Relaxed structures: Fe2TlS2

In Fe2TlS2, one Fe atom in 10 was replaced by Mn, Co or Ni. All runs used one cell of 25 atoms, in which the atoms and the lattice relaxed.

Fe2TlS2 (I4/mmm), relaxed in HSE06:
{"group": "I4/mmm", "cell": {"a": 3.631, "c": 12.944}, "sites": [["Fe", "4d", 0, 0.5, 0.25], ["S", "4e", 0, 0, 0.3366], ["Tl", "2a", 0, 0, 0]]}

Fe2TlS2 (I4/mmm), relaxed in HSE12:
{"group": "I4/mmm", "cell": {"a": 3.627, "c": 12.879}, "sites": [["Fe", "4d", 0, 0.5, 0.25], ["S", "4e", 0, 0, 0.3358], ["Tl", "2a", 0, 0, 0]]}

Mn substituting for Fe in Fe2TlS2 (I4/mmm), 1 in 10, relaxed in r2SCAN:
{"group": "I-4", "cell": {"a": 8.185, "c": 13.048}, "sites": [["Fe", "2d", 0, 0.5, 0.75], ["Fe", "8g", 0.0998, 0.8016, 0.25], ["Fe", "8g", 0.1008, 0.7994, 0.7492], ["Mn", "2c", 0, 0.5, 0.25], ["S", "4e", 0, 0, 0.3382], ["S", "8g", 0.0989, 0.2991, 0.8378], ["S", "8g", 0.1001, 0.3009, 0.1617], ["Tl", "2a", 0, 0, 0], ["Tl", "8g", 0.1001, 0.2997, 0.4998]]}

Mn substituting for Fe in Fe2TlS2 (I4/mmm), 1 in 10, relaxed in PBEsol:
{"group": "I-4", "cell": {"a": 8.141, "c": 12.697}, "sites": [["Fe", "2d", 0, 0.5, 0.75], ["Fe", "8g", 0.0998, 0.8018, 0.2499], ["Fe", "8g", 0.1008, 0.7993, 0.7488], ["Mn", "2c", 0, 0.5, 0.25], ["S", "4e", 0, 0, 0.3408], ["S", "8g", 0.0986, 0.2991, 0.8403], ["S", "8g", 0.1004, 0.3007, 0.1594], ["Tl", "2a", 0, 0, 0], ["Tl", "8g", 0.0999, 0.3001, 0.4993]]}

Mn substituting for Fe in Fe2TlS2 (I4/mmm), 1 in 10, relaxed in HSE06:
{"group": "I-4", "cell": {"a": 8.141, "c": 12.958}, "sites": [["Fe", "2d", 0, 0.5, 0.75], ["Fe", "8g", 0.0995, 0.8015, 0.25], ["Fe", "8g", 0.1015, 0.7994, 0.7493], ["Mn", "2c", 0, 0.5, 0.25], ["S", "4e", 0, 0, 0.3358], ["S", "8g", 0.0986, 0.2986, 0.8354], ["S", "8g", 0.1003, 0.3014, 0.1632], ["Tl", "2a", 0, 0, 0], ["Tl", "8g", 0.1, 0.2997, 0.4977]]}

Co substituting for Fe in Fe2TlS2 (I4/mmm), 1 in 10, relaxed in r2SCAN:
{"group": "I-4", "cell": {"a": 8.152, "c": 13.085}, "sites": [["Co", "2c", 0, 0.5, 0.25], ["Fe", "2d", 0, 0.5, 0.75], ["Fe", "8g", 0.0986, 0.8004, 0.7506], ["Fe", "8g", 0.1001, 0.7985, 0.2502], ["S", "4e", 0, 0, 0.3386], ["S", "8g", 0.1007, 0.297, 0.1605], ["S", "8g", 0.1013, 0.3006, 0.8386], ["Tl", "2a", 0, 0, 0], ["Tl", "8g", 0.0995, 0.3002, 0.4997]]}

Co substituting for Fe in Fe2TlS2 (I4/mmm), 1 in 10, relaxed in PBEsol:
{"group": "I-4", "cell": {"a": 8.106, "c": 12.738}, "sites": [["Co", "2c", 0, 0.5, 0.25], ["Fe", "2d", 0, 0.5, 0.75], ["Fe", "8g", 0.0987, 0.8004, 0.7507], ["Fe", "8g", 0.1, 0.7984, 0.2502], ["S", "4e", 0, 0, 0.3409], ["S", "8g", 0.1007, 0.2972, 0.158], ["S", "8g", 0.1013, 0.3006, 0.8411], ["Tl", "2a", 0, 0, 0], ["Tl", "8g", 0.1001, 0.3001, 0.4997]]}

Co substituting for Fe in Fe2TlS2 (I4/mmm), 1 in 10, relaxed in HSE06:
{"group": "I-4", "cell": {"a": 8.101, "c": 12.997}, "sites": [["Co", "2c", 0, 0.5, 0.25], ["Fe", "2d", 0, 0.5, 0.75], ["Fe", "8g", 0.0981, 0.8004, 0.7499], ["Fe", "8g", 0.1001, 0.7983, 0.2508], ["S", "4e", 0, 0, 0.3377], ["S", "8g", 0.1008, 0.2954, 0.1623], ["S", "8g", 0.1013, 0.3005, 0.8369], ["Tl", "2a", 0, 0, 0], ["Tl", "8g", 0.0992, 0.3006, 0.4998]]}

Ni substituting for Fe in Fe2TlS2 (I4/mmm), 1 in 10, relaxed in r2SCAN:
{"group": "I-4", "cell": {"a": 8.144, "c": 13.172}, "sites": [["Fe", "2d", 0, 0.5, 0.75], ["Fe", "8g", 0.097, 0.8004, 0.7506], ["Fe", "8g", 0.0996, 0.7972, 0.2504], ["Ni", "2c", 0, 0.5, 0.25], ["S", "4e", 0, 0, 0.3384], ["S", "8g", 0.1025, 0.3009, 0.8382], ["S", "8g", 0.1031, 0.2921, 0.1583], ["Tl", "2a", 0, 0, 0], ["Tl", "8g", 0.0978, 0.3006, 0.498]]}

Ni substituting for Fe in Fe2TlS2 (I4/mmm), 1 in 10, relaxed in PBEsol:
{"group": "I-4", "cell": {"a": 8.099, "c": 12.803}, "sites": [["Fe", "2d", 0, 0.5, 0.75], ["Fe", "8g", 0.0973, 0.8003, 0.7506], ["Fe", "8g", 0.0995, 0.7972, 0.2502], ["Ni", "2c", 0, 0.5, 0.25], ["S", "4e", 0, 0, 0.3408], ["S", "8g", 0.1022, 0.3008, 0.8408], ["S", "8g", 0.1032, 0.2925, 0.1559], ["Tl", "2a", 0, 0, 0], ["Tl", "8g", 0.0975, 0.3007, 0.4978]]}

Ni substituting for Fe in Fe2TlS2 (I4/mmm), 1 in 10, relaxed in HSE06:
{"group": "I-4", "cell": {"a": 8.079, "c": 13.174}, "sites": [["Fe", "2d", 0, 0.5, 0.75], ["Fe", "8g", 0.0951, 0.8009, 0.7458], ["Fe", "8g", 0.0991, 0.7978, 0.2535], ["Ni", "2c", 0, 0.5, 0.25], ["S", "4e", 0, 0, 0.3432], ["S", "8g", 0.1014, 0.2992, 0.8354], ["S", "8g", 0.1047, 0.2856, 0.1612], ["Tl", "2a", 0, 0, 0], ["Tl", "8g", 0.0921, 0.2997, 0.4935]]}

Ni substituting for Fe in Fe2TlS2 (I4/mmm), 1 in 10, relaxed in HSE12:
{"group": "I-4", "cell": {"a": 8.047, "c": 13.341}, "sites": [["Fe", "2d", 0, 0.5, 0.75], ["Fe", "8g", 0.0922, 0.8013, 0.7424], ["Fe", "8g", 0.1004, 0.7994, 0.2564], ["Ni", "2c", 0, 0.5, 0.25], ["S", "4e", 0, 0, 0.3482], ["S", "8g", 0.1004, 0.2998, 0.835], ["S", "8g", 0.1034, 0.2808, 0.162], ["Tl", "2a", 0, 0, 0], ["Tl", "8g", 0.091, 0.3008, 0.4971]]}
